Relaxed structures: SnSi3Ge4

A uniaxial stress strained SnSi3Ge4 along [010]. Positive strain is tensile. Indices refer to the conventional cell of the ordered crystal (Amm2). On the cubic axes of the simpler crystal in which Si and Sn aren't told apart, [010] is of the type <110>. The atoms and the rest of the lattice relaxed, so that the only stress is the imposed one.

SnSi3Ge4 (Amm2), -1.2% uniaxial strain along [010], relaxed in PBEsol (GPAW):
{"group": "Amm2", "cell": {"a": 4.024, "b": 7.958, "c": 11.44}, "sites": [["Ge", "2a", 0, 0, 0.3622], ["Ge", "2a", 0, 0, 0.8766], ["Ge", "4e", 0.5, 0.2389, 0.1312], ["Si", "2b", 0.5, 0, 0.001], ["Si", "4d", 0, 0.2494, 0.7494], ["Sn", "2b", 0.5, 0, 0.499]]}

SnSi3Ge4 (Amm2), +1.2% uniaxial strain along [010], relaxed in PBEsol (GPAW):
{"group": "Amm2", "cell": {"a": 4.017, "b": 8.151, "c": 11.339}, "sites": [["Ge", "2a", 0, 0, 0.362], ["Ge", "2a", 0, 0, 0.8749], ["Ge", "4e", 0.5, 0.2378, 0.1302], ["Si", "2b", 0.5, 0, 0.0008], ["Si", "4d", 0, 0.2492, 0.2502], ["Sn", "2b", 0.5, 0, 0.5014]]}

SnSi3Ge4 (Amm2), +2.4% uniaxial strain along [010], relaxed in PBEsol (GPAW):
{"group": "Amm2", "cell": {"a": 4.014, "b": 8.248, "c": 11.285}, "sites": [["Ge", "2a", 0, 0, 0.3618], ["Ge", "2a", 0, 0, 0.8742], ["Ge", "4e", 0.5, 0.2374, 0.1297], ["Si", "2b", 0.5, 0, 0.0008], ["Si", "4d", 0, 0.2486, 0.2506], ["Sn", "2b", 0.5, 0, 0.5025]]}

SnSi3Ge4 (Amm2), +2.4% uniaxial strain along [010], other dimensions held, relaxed in PBEsol (GPAW):
{"group": "Amm2", "cell": {"a": 4.022, "b": 8.248, "c": 11.387}, "sites": [["Ge", "2a", 0, 0, 0.3619], ["Ge", "2a", 0, 0, 0.8745], ["Ge", "4e", 0.5, 0.2376, 0.1298], ["Si", "2b", 0.5, 0, 0.0009], ["Si", "4d", 0, 0.2486, 0.2505], ["Sn", "2b", 0.5, 0, 0.5021]]}
